Relaxed structures: PbSn4Se5

Biaxial strain was applied to PbSn4Se5 in the (001) plane. Positive strain is tensile. The atoms and the rest of the lattice relaxed, so that the only stress is the imposed one.

PbSn4Se5 (I4/mmm), -1.2% biaxial strain in the (001) plane, relaxed in PBEsol (VASP):
{"group": "I4/mmm", "cell": {"a": 4.175, "c": 29.961}, "sites": [["Pb", "2a", 0, 0, 0], ["Se", "2b", 0, 0, 0.5], ["Se", "4e", 0, 0, 0.102], ["Se", "4e", 0, 0, 0.3004], ["Sn", "4e", 0, 0, 0.2006], ["Sn", "4e", 0, 0, 0.3996]]}

PbSn4Se5 (I4/mmm), -1.2% biaxial strain in the (001) plane, relaxed in r2SCAN (VASP):
{"group": "I4/mmm", "cell": {"a": 4.227, "c": 30.322}, "sites": [["Pb", "2a", 0, 0, 0], ["Se", "2b", 0, 0, 0.5], ["Se", "4e", 0, 0, 0.1021], ["Se", "4e", 0, 0, 0.3005], ["Sn", "4e", 0, 0, 0.2003], ["Sn", "4e", 0, 0, 0.3992]]}

PbSn4Se5 (I4/mmm), -1.2% biaxial strain in the (001) plane, relaxed in PBE (CP2K):
{"group": "I4/mmm", "cell": {"a": 4.275, "c": 30.667}, "sites": [["Pb", "2a", 0, 0, 0], ["Se", "2b", 0, 0, 0.5], ["Se", "4e", 0, 0, 0.1018], ["Se", "4e", 0, 0, 0.3002], ["Sn", "4e", 0, 0, 0.2004], ["Sn", "4e", 0, 0, 0.3994]]}

PbSn4Se5 (I4/mmm), +1.2% biaxial strain in the (001) plane, relaxed in PBEsol (VASP):
{"group": "I4/mmm", "cell": {"a": 4.277, "c": 29.844}, "sites": [["Pb", "2a", 0, 0, 0], ["Se", "2b", 0, 0, 0.5], ["Se", "4e", 0, 0, 0.1019], ["Se", "4e", 0, 0, 0.3003], ["Sn", "4e", 0, 0, 0.2005], ["Sn", "4e", 0, 0, 0.3995]]}

PbSn4Se5 (I4/mmm), +1.2% biaxial strain in the (001) plane, relaxed in r2SCAN (VASP):
{"group": "I4/mmm", "cell": {"a": 4.33, "c": 30.196}, "sites": [["Pb", "2a", 0, 0, 0], ["Se", "2b", 0, 0, 0.5], ["Se", "4e", 0, 0, 0.1021], ["Se", "4e", 0, 0, 0.3006], ["Sn", "4e", 0, 0, 0.1999], ["Sn", "4e", 0, 0, 0.399]]}

PbSn4Se5 (I4/mmm), +1.2% biaxial strain in the (001) plane, relaxed in PBE (CP2K):
{"group": "I4/mmm", "cell": {"a": 4.379, "c": 30.538}, "sites": [["Pb", "2a", 0, 0, 0], ["Se", "2b", 0, 0, 0.5], ["Se", "4e", 0, 0, 0.1017], ["Se", "4e", 0, 0, 0.3002], ["Sn", "4e", 0, 0, 0.2003], ["Sn", "4e", 0, 0, 0.3993]]}

PbSn4Se5 (I4/mmm), +2.4% biaxial strain in the (001) plane, relaxed in PBEsol (VASP):
{"group": "I4/mmm", "cell": {"a": 4.328, "c": 29.788}, "sites": [["Pb", "2a", 0, 0, 0], ["Se", "2b", 0, 0, 0.5], ["Se", "4e", 0, 0, 0.1018], ["Se", "4e", 0, 0, 0.3003], ["Sn", "4e", 0, 0, 0.2005], ["Sn", "4e", 0, 0, 0.3994]]}

PbSn4Se5 (I4/mmm), +2.4% biaxial strain in the (001) plane, relaxed in r2SCAN (VASP):
{"group": "I4/mmm", "cell": {"a": 4.381, "c": 30.132}, "sites": [["Pb", "2a", 0, 0, 0], ["Se", "2b", 0, 0, 0.5], ["Se", "4e", 0, 0, 0.1021], ["Se", "4e", 0, 0, 0.3006], ["Sn", "4e", 0, 0, 0.1998], ["Sn", "4e", 0, 0, 0.399]]}

PbSn4Se5 (I4/mmm), +2.4% biaxial strain in the (001) plane, relaxed in PBE (CP2K):
{"group": "I4/mmm", "cell": {"a": 4.431, "c": 30.475}, "sites": [["Pb", "2a", 0, 0, 0], ["Se", "2b", 0, 0, 0.5], ["Se", "4e", 0, 0, 0.1017], ["Se", "4e", 0, 0, 0.3002], ["Sn", "4e", 0, 0, 0.2002], ["Sn", "4e", 0, 0, 0.3992]]}

PbSn4Se5 (I4/mmm), +2.4% biaxial strain in the (001) plane, other dimensions held, relaxed in PBEsol (VASP):
{"group": "I4/mmm", "cell": {"a": 4.328, "c": 29.902}, "sites": [["Pb", "2a", 0, 0, 0], ["Se", "2b", 0, 0, 0.5], ["Se", "4e", 0, 0, 0.1019], ["Se", "4e", 0, 0, 0.3003], ["Sn", "4e", 0, 0, 0.2005], ["Sn", "4e", 0, 0, 0.3994]]}

PbSn4Se5 (I4/mmm), +2.4% biaxial strain in the (001) plane, other dimensions held, relaxed in r2SCAN (VASP):
{"group": "I4/mmm", "cell": {"a": 4.381, "c": 30.26}, "sites": [["Pb", "2a", 0, 0, 0], ["Se", "2b", 0, 0, 0.5], ["Se", "4e", 0, 0, 0.1022], ["Se", "4e", 0, 0, 0.3008], ["Sn", "4e", 0, 0, 0.1997], ["Sn", "4e", 0, 0, 0.3988]]}

PbSn4Se5 (I4/mmm), +2.4% biaxial strain in the (001) plane, other dimensions held, relaxed in PBE (CP2K):
{"group": "I4/mmm", "cell": {"a": 4.431, "c": 30.605}, "sites": [["Pb", "2a", 0, 0, 0], ["Se", "2b", 0, 0, 0.5], ["Se", "4e", 0, 0, 0.1017], ["Se", "4e", 0, 0, 0.3003], ["Sn", "4e", 0, 0, 0.2001], ["Sn", "4e", 0, 0, 0.3992]]}
